Relaxed structures: BaSrS2O8

In BaSrS2O8, every S atom was replaced by Se or Te. Each began in the structure of BaSrS2O8, and the atoms and the lattice relaxed within its symmetry.

BaSrS2O8 (P-3m1), relaxed in PBEsol (VASP):
{"group": "P-3m1", "cell": {"a": 5.386, "c": 7.972}, "sites": [["Ba", "1a", 0, 0, 0], ["O", "2d", "1/3", "2/3", 0.0312], ["O", "6i", 0.1833, 0.3666, 0.2795], ["S", "2d", "1/3", "2/3", 0.2167], ["Sr", "1b", 0, 0, 0.5]]}

BaSrS2O8 (P-3m1), relaxed in LDA (GPAW):
{"group": "P-3m1", "cell": {"a": 5.318, "c": 7.891}, "sites": [["Ba", "1a", 0, 0, 0], ["O", "2d", "1/3", "2/3", 0.0289], ["O", "6i", 0.182, 0.364, 0.2791], ["S", "2d", "1/3", "2/3", 0.2158], ["Sr", "1b", 0, 0, 0.5]]}

BaSrS2O8 (P-3m1), relaxed in HSE06 (VASP):
{"group": "P-3m1", "cell": {"a": 5.411, "c": 8.046}, "sites": [["Ba", "1a", 0, 0, 0], ["O", "2d", "1/3", "2/3", 0.0391], ["O", "6i", 0.1857, 0.3715, 0.2816], ["S", "2d", "1/3", "2/3", 0.2206], ["Sr", "1b", 0, 0, 0.5]]}

BaSrSe2O8 (P-3m1), relaxed in PBEsol (VASP):
{"group": "P-3m1", "cell": {"a": 5.654, "c": 8.009}, "sites": [["Ba", "1a", 0, 0, 0], ["O", "2d", "1/3", "2/3", 0.003], ["O", "6i", 0.1731, 0.3462, 0.2785], ["Se", "2d", "1/3", "2/3", 0.2096], ["Sr", "1b", 0, 0, 0.5]]}

BaSrSe2O8 (P-3m1), relaxed in LDA (GPAW):
{"group": "P-3m1", "cell": {"a": 5.569, "c": 7.925}, "sites": [["Ba", "1a", 0, 0, 0], ["O", "2d", "1/3", "2/3", 0.0017], ["O", "6i", 0.1722, 0.3444, 0.2784], ["Se", "2d", "1/3", "2/3", 0.2091], ["Sr", "1b", 0, 0, 0.5]]}

BaSrSe2O8 (P-3m1), relaxed in HSE06 (VASP):
{"group": "P-3m1", "cell": {"a": 5.686, "c": 8.064}, "sites": [["Ba", "1a", 0, 0, 0], ["O", "2d", "1/3", "2/3", 0.0112], ["O", "6i", 0.176, 0.352, 0.2807], ["Se", "2d", "1/3", "2/3", 0.2137], ["Sr", "1b", 0, 0, 0.5]]}

BaSrTe2O8 (P-3m1), unstable to distortion according to a learned potential, relaxed in PBEsol (VASP):
{"group": "P-3m1", "cell": {"a": 5.971, "c": 7.907}, "sites": [["Ba", "1a", 0, 0, 0], ["O", "2d", "1/3", "2/3", 0.9715], ["O", "6i", 0.1654, 0.3308, 0.2771], ["Sr", "1b", 0, 0, 0.5], ["Te", "2d", "1/3", "2/3", 0.2025]]}

BaSrTe2O8 (P-3m1), unstable to distortion according to a learned potential, relaxed in LDA (GPAW):
{"group": "P-3m1", "cell": {"a": 5.863, "c": 7.822}, "sites": [["Ba", "1a", 0, 0, 0], ["O", "2d", "1/3", "2/3", 0.9725], ["O", "6i", 0.1654, 0.3308, 0.2774], ["Sr", "1b", 0, 0, 0.5], ["Te", "2d", "1/3", "2/3", 0.2027]]}

BaSrTe2O8 (P-3m1), unstable to distortion according to a learned potential, relaxed in HSE06 (VASP):
{"group": "P-3m1", "cell": {"a": 6.005, "c": 7.943}, "sites": [["Ba", "1a", 0, 0, 0], ["O", "2d", "1/3", "2/3", 0.9801], ["O", "6i", 0.1686, 0.3372, 0.2793], ["Sr", "1b", 0, 0, 0.5], ["Te", "2d", "1/3", "2/3", 0.2068]]}

BaSrSe2O8 (P-3m1), held on the lattice of BaSrS2O8, relaxed in r2SCAN (VASP):
{"group": "P-3m1", "cell": {"a": 5.406, "c": 8.015}, "sites": [["Ba", "1a", 0, 0, 0], ["O", "2d", "1/3", "2/3", 0.9997], ["O", "6i", 0.1695, 0.3391, 0.2758], ["Se", "2d", "1/3", "2/3", 0.2053], ["Sr", "1b", 0, 0, 0.5]]}

BaSrSe2O8 (P-3m1), held on the lattice of BaSrS2O8, relaxed in PBEsol (VASP):
{"group": "P-3m1", "cell": {"a": 5.386, "c": 7.972}, "sites": [["Ba", "1a", 0, 0, 0], ["O", "2d", "1/3", "2/3", 0.9959], ["O", "6i", 0.1678, 0.3357, 0.2752], ["Se", "2d", "1/3", "2/3", 0.2038], ["Sr", "1b", 0, 0, 0.5]]}

BaSrSe2O8 (P-3m1), held on the lattice of BaSrS2O8, relaxed in LDA (GPAW):
{"group": "P-3m1", "cell": {"a": 5.319, "c": 7.891}, "sites": [["Ba", "1a", 0, 0, 0], ["O", "2d", "1/3", "2/3", 0.995], ["O", "6i", 0.1673, 0.3346, 0.2755], ["Se", "2d", "1/3", "2/3", 0.2036], ["Sr", "1b", 0, 0, 0.5]]}

BaSrSe2O8 (P-3m1), held on the lattice of BaSrS2O8, relaxed in HSE06 (VASP):
{"group": "P-3m1", "cell": {"a": 5.411, "c": 8.047}, "sites": [["Ba", "1a", 0, 0, 0], ["O", "2d", "1/3", "2/3", 0.0049], ["O", "6i", 0.1704, 0.3407, 0.2769], ["Se", "2d", "1/3", "2/3", 0.2081], ["Sr", "1b", 0, 0, 0.5]]}
